Relaxed structures: Ni3C

In Ni3C, one Ni atom in 24 was replaced by Ta or Re. All runs used one cell of 32 atoms, in which the atoms and the lattice relaxed.

Ta substituting for Ni in Ni3C (R-3c), 1 in 24, relaxed in r2SCAN:
32
Lattice="0 -5.3461 -4.3388 4.5827 -2.6283 4.284 -4.5827 -2.6283 4.284" pbc="T T T"
C -0.007 -2.679 -2.147
Ni 0.738 -6.688 -1.172
Ni -1.506 -5.32 -1.097
Ni 0.77 -4.027 -1.104
C -2.28 -3.97 -0.018
C 2.287 -4.006 -0.016
Ni 1.533 -7.932 1.013
Ta -0.919 -6.638 1.03
Ni 3.822 -6.638 1.03
Ni -3.096 -5.293 1.01
Ni 1.533 -5.343 1.047
Ni -0.78 -1.324 1.049
Ni -3.096 -7.983 1.05
Ni -0.752 -3.908 1.069
Ni 1.513 -2.666 1.062
C 2.287 -9.27 2.075
C 0.049 -5.192 2.208
Ni 0.77 -9.249 3.164
Ni -1.506 -7.956 3.157
Ni 0.738 -6.587 3.232
Ni -1.561 -5.259 3.232
Ni 3.068 -5.289 3.198
Ni -3.793 -3.965 3.199
Ni 0.941 -3.965 3.199
Ni -1.561 -2.671 3.167
Ni 3.068 -2.641 3.201
C 0.049 -2.737 4.19
Ni -0.78 -6.605 5.349
Ni 1.513 -5.264 5.337
Ni -0.752 -4.022 5.33
C -2.28 -3.959 6.416
C -0.007 -5.251 8.545

Ta substituting for Ni in Ni3C (R-3c), 1 in 24, relaxed in PBEsol:
32
Lattice="0 -5.3208 -4.3323 4.5639 -2.613 4.2741 -4.5639 -2.613 4.2741" pbc="T T T"
C -0.011 -2.667 -2.142
Ni 0.736 -6.647 -1.17
Ni -1.499 -5.289 -1.108
Ni 0.765 -4.008 -1.101
C -2.268 -3.958 -0.016
C 2.28 -3.981 -0.019
Ni -3.09 -7.936 1.043
Ni 1.528 -7.892 1.008
Ta -0.919 -6.604 1.025
Ni 3.798 -6.604 1.025
Ni -3.09 -5.272 1.007
Ni 1.528 -5.315 1.042
Ni -0.776 -1.322 1.045
Ni -0.743 -3.887 1.065
Ni 1.508 -2.647 1.057
C 2.28 -9.226 2.069
C 0.05 -5.169 2.199
Ni 0.765 -9.199 3.151
Ni -1.499 -7.918 3.157
Ni 0.736 -6.56 3.22
Ni 3.052 -5.259 3.192
Ni -1.55 -5.225 3.221
Ni -3.779 -3.943 3.191
Ni 0.937 -3.943 3.191
Ni -1.55 -2.662 3.161
Ni 3.052 -2.628 3.19
C 0.05 -2.718 4.183
Ni -0.776 -6.565 5.337
Ni 1.508 -5.24 5.325
Ni -0.743 -4 5.317
C -2.268 -3.928 6.398
C -0.011 -5.219 8.524

Ta substituting for Ni in Ni3C (R-3c), 1 in 24, relaxed in HSE06:
32
Lattice="0 -5.3483 -4.3073 4.5839 -2.6359 4.2611 -4.5839 -2.6359 4.2611" pbc="T T T"
C -0.006 -2.675 -2.13
Ni 0.744 -6.704 -1.162
Ni -1.517 -5.325 -1.086
Ni 0.782 -4.007 -1.094
C -2.284 -3.971 -0.017
C 2.285 -4.011 -0.006
Ni 1.519 -7.955 1.015
Ta -0.941 -6.647 1.031
Ni 3.85 -6.647 1.031
Ni -3.097 -5.289 1.008
Ni 1.519 -5.34 1.046
Ni -0.793 -1.314 1.044
Ni -3.097 -8.005 1.053
Ni -0.753 -3.957 1.055
Ni 1.527 -2.67 1.062
C 2.285 -9.283 2.067
C 2.3 -1.339 2.124
C 0.056 -5.217 2.222
Ni -1.517 -7.969 3.148
Ni -1.549 -2.665 3.147
Ni 0.782 -9.287 3.155
Ni 0.744 -6.59 3.223
Ni -1.549 -5.281 3.221
Ni 3.069 -5.319 3.173
Ni -3.803 -3.973 3.184
Ni 0.928 -3.973 3.184
Ni 3.069 -2.627 3.196
C 0.056 -2.729 4.146
Ni -0.793 -6.632 5.325
Ni 1.527 -5.276 5.306
Ni -0.753 -3.989 5.314
C -0.006 -5.271 8.498

Ta substituting for Ni in Ni3C (R-3c), 1 in 24, relaxed in HISS:
32
Lattice="0 -5.3299 -4.2768 4.5627 -2.6331 4.2387 -4.5627 -2.6331 4.2387" pbc="T T T"
C -0.005 -2.665 -2.115
Ni 0.743 -6.686 -1.147
Ni -1.513 -5.309 -1.071
Ni 0.787 -3.989 -1.09
C 2.274 -4.003 -0.001
Ni 1.508 -7.939 1.019
Ta -0.956 -6.631 1.031
Ni 3.837 -6.631 1.031
Ni -3.084 -5.266 1.007
Ni 1.508 -5.322 1.043
Ni -0.751 -3.969 1.045
Ni -0.795 -1.307 1.037
Ni -3.084 -7.995 1.055
Ni 1.523 -2.665 1.056
C 2.274 -9.258 2.063
C 2.286 -1.346 2.116
C 0.061 -5.212 2.222
Ni -1.513 -7.952 3.133
Ni -1.533 -2.657 3.127
Ni 0.787 -9.273 3.152
Ni 0.743 -6.575 3.209
Ni -1.533 -5.275 3.212
Ni 3.057 -5.312 3.158
Ni -3.787 -3.966 3.169
Ni 0.918 -3.966 3.169
Ni 3.057 -2.62 3.181
C 0.061 -2.719 4.117
C 2.286 -6.585 4.223
Ni -0.795 -6.625 5.302
Ni 1.523 -5.266 5.283
Ni -0.751 -3.962 5.294
C -0.005 -5.267 8.454

Re substituting for Ni in Ni3C (R-3c), 1 in 24, relaxed in r2SCAN:
32
Lattice="0 -5.3013 -4.3063 4.5586 -2.6447 4.299 -4.5586 -2.6447 4.299" pbc="T T T"
C 0.003 -2.654 -2.146
Ni 0.746 -6.61 -1.106
Ni 0.753 -3.987 -1.074
Ni -1.495 -5.324 -1.042
C 2.277 -3.977 0.015
Ni -3.028 -7.934 1.083
Ni 1.546 -7.917 1.08
Re -0.829 -6.621 1.069
Ni 3.788 -6.621 1.069
Ni -3.028 -5.307 1.056
Ni 1.546 -5.324 1.059
Ni -0.763 -3.931 1.068
Ni 1.48 -2.657 1.089
Ni -0.76 -1.339 1.054
C 0.019 -5.253 2.196
C 2.275 -1.345 2.158
Ni 0.753 -9.254 3.213
Ni -1.495 -7.917 3.181
Ni 0.746 -6.631 3.245
Ni 3.034 -5.278 3.212
Ni -3.766 -3.97 3.222
Ni 0.846 -3.97 3.222
Ni -1.549 -2.689 3.152
Ni 3.034 -2.662 3.233
Ni -1.549 -5.25 3.293
C 0.019 -2.687 4.249
C 2.275 -6.595 4.287
Ni -0.76 -6.601 5.391
Ni 1.48 -5.283 5.355
Ni -0.763 -4.009 5.377
C 2.277 -3.963 6.43
C 0.003 -5.286 8.591

Re substituting for Ni in Ni3C (R-3c), 1 in 24, relaxed in PBEsol:
32
Lattice="0 -5.2776 -4.3 4.5408 -2.6294 4.2884 -4.5408 -2.6294 4.2884" pbc="T T T"
C 0 -2.642 -2.143
Ni 0.742 -6.577 -1.107
Ni -1.487 -5.296 -1.051
Ni 0.749 -3.971 -1.074
C 2.268 -3.955 0.011
Ni -3.021 -7.892 1.075
Ni 1.539 -7.877 1.072
Re -0.832 -6.588 1.063
Ni 3.768 -6.588 1.063
Ni -3.021 -5.283 1.052
Ni 1.539 -5.298 1.055
Ni -0.753 -3.908 1.065
Ni 1.477 -2.64 1.084
Ni -0.756 -1.335 1.052
C 0.02 -5.225 2.187
C 2.269 -1.33 2.151
Ni -1.541 -2.678 3.149
Ni 0.749 -9.204 3.201
Ni -1.487 -7.879 3.178
Ni 0.742 -6.598 3.234
Ni 3.02 -5.25 3.204
Ni -3.753 -3.949 3.213
Ni 0.846 -3.949 3.213
Ni 3.02 -2.648 3.223
Ni -1.541 -5.22 3.278
C 0.02 -2.673 4.24
C 2.269 -6.567 4.276
Ni 1.477 -5.258 5.343
Ni -0.756 -6.562 5.375
Ni -0.753 -3.99 5.362
C 2.268 -3.942 6.416
C 0 -5.256 8.57

Re substituting for Ni in Ni3C (R-3c), 1 in 24, relaxed in HSE06:
32
Lattice="0 -5.3003 -4.2751 4.5551 -2.6499 4.2749 -4.5551 -2.6499 4.2749" pbc="T T T"
C 0.002 -2.654 -2.128
Ni 0.754 -6.613 -1.098
Ni 0.766 -3.971 -1.063
Ni -1.502 -5.328 -1.034
C 2.276 -3.977 0.028
Ni -0.771 -1.326 1.043
Ni -3.027 -7.94 1.08
Ni 1.525 -7.933 1.08
Re -0.827 -6.625 1.069
Ni 3.797 -6.625 1.069
Ni -3.027 -5.311 1.057
Ni 1.525 -5.318 1.057
Ni -0.769 -3.967 1.068
Ni 1.489 -2.653 1.088
C 2.277 -1.34 2.143
C 0.02 -5.278 2.211
Ni -1.54 -2.681 3.127
Ni 0.766 -9.28 3.2
Ni -1.502 -7.922 3.172
Ni 0.754 -6.637 3.235
Ni 3.038 -5.302 3.2
Ni -3.772 -3.975 3.206
Ni 0.839 -3.975 3.206
Ni 3.038 -2.648 3.213
Ni -1.54 -5.269 3.286
C 0.02 -2.672 4.201
C 2.277 -6.61 4.269
Ni 1.489 -5.297 5.325
Ni -0.769 -3.983 5.344
Ni -0.771 -6.624 5.369
C 2.276 -3.973 6.384
C 0.002 -5.296 8.54

Re substituting for Ni in Ni3C (R-3c), 1 in 24, relaxed in HISS:
32
Lattice="0 -5.2799 -4.2467 4.5341 -2.6434 4.2511 -4.5341 -2.6434 4.2511" pbc="T T T"
C 0.002 -2.645 -2.113
Ni 0.754 -6.593 -1.089
Ni 0.769 -3.952 -1.058
Ni -1.497 -5.309 -1.024
C 2.266 -3.965 0.032
Ni -0.772 -1.315 1.036
Ni -3.015 -7.919 1.077
Ni 1.511 -7.91 1.081
Re -0.826 -6.603 1.066
Ni 3.782 -6.603 1.066
Ni -3.015 -5.288 1.055
Ni 1.511 -5.296 1.051
Ni -0.768 -3.964 1.064
Ni 1.487 -2.644 1.082
C 2.268 -1.339 2.132
C 0.019 -5.268 2.207
Ni -1.531 -2.668 3.106
Ni 0.769 -9.255 3.19
Ni -1.497 -7.898 3.156
Ni 0.754 -6.614 3.221
Ni 3.027 -5.291 3.184
Ni -3.758 -3.963 3.189
Ni 0.83 -3.963 3.189
Ni 3.027 -2.636 3.195
Ni -1.531 -5.258 3.272
C 2.268 -6.588 4.247
C 0.019 -2.658 4.172
Ni -0.772 -6.612 5.343
Ni 1.487 -5.283 5.297
Ni -0.768 -3.963 5.315
C 2.266 -3.962 6.347
C 0.002 -5.282 8.492
